Relaxed structures: TaMoTe4

In TaMoTe4, every Ta atom was replaced by V, Nb, W or Re. Each began in the structure of TaMoTe4, and the atoms and the lattice relaxed within its symmetry.

VMoTe4 (P-6m2), held on the lattice of TaMoTe4, spin-polarized, relaxed in rev-vdW-DF2 (VASP):
{"group": "P-6m2", "cell": {"a": 3.607, "c": 13.9}, "sites": [["Mo", "1a", 0, 0, 0], ["Te", "2g", 0, 0, 0.3749], ["Te", "2h", "1/3", "2/3", 0.1288], ["V", "1d", "1/3", "2/3", 0.5]]}
